Relaxed structures: KLaO2

In KLaO2, every La atom was replaced by Sc or Y. Each began in the structure of KLaO2, and the atoms and the lattice relaxed within its symmetry.

KLaO2 (R-3m), relaxed in TPSS (VASP):
{"group": "R-3m", "cell": {"a": 3.725, "c": 18.832}, "sites": [["K", "3a", 0, 0, 0], ["La", "3b", 0, 0, 0.5], ["O", "6c", 0, 0, 0.2303]]}

KLaO2 (R-3m), relaxed in BLYP (SIESTA):
{"group": "R-3m", "cell": {"a": 3.779, "c": 19.004}, "sites": [["K", "3a", 0, 0, 0], ["La", "3b", 0, 0, 0.5], ["O", "6c", 0, 0, 0.2311]]}

KScO2 (R-3m), relaxed in BLYP (SIESTA):
{"group": "R-3m", "cell": {"a": 3.283, "c": 18.554}, "sites": [["K", "3a", 0, 0, 0], ["O", "6c", 0, 0, 0.2259], ["Sc", "3b", 0, 0, 0.5]]}

KYO2 (R-3m), relaxed in TPSS (VASP):
{"group": "R-3m", "cell": {"a": 3.47, "c": 18.711}, "sites": [["K", "3a", 0, 0, 0], ["O", "6c", 0, 0, 0.2284], ["Y", "3b", 0, 0, 0.5]]}

KYO2 (R-3m), relaxed in BLYP (SIESTA):
{"group": "R-3m", "cell": {"a": 3.524, "c": 18.856}, "sites": [["K", "3a", 0, 0, 0], ["O", "6c", 0, 0, 0.2288], ["Y", "3b", 0, 0, 0.5]]}

KYO2 (R-3m), held on the lattice of KLaO2, relaxed in BLYP (SIESTA):
{"group": "R-3m", "cell": {"a": 3.779, "c": 19.006}, "sites": [["K", "3a", 0, 0, 0], ["O", "6c", 0, 0, 0.2254], ["Y", "3b", 0, 0, 0.5]]}
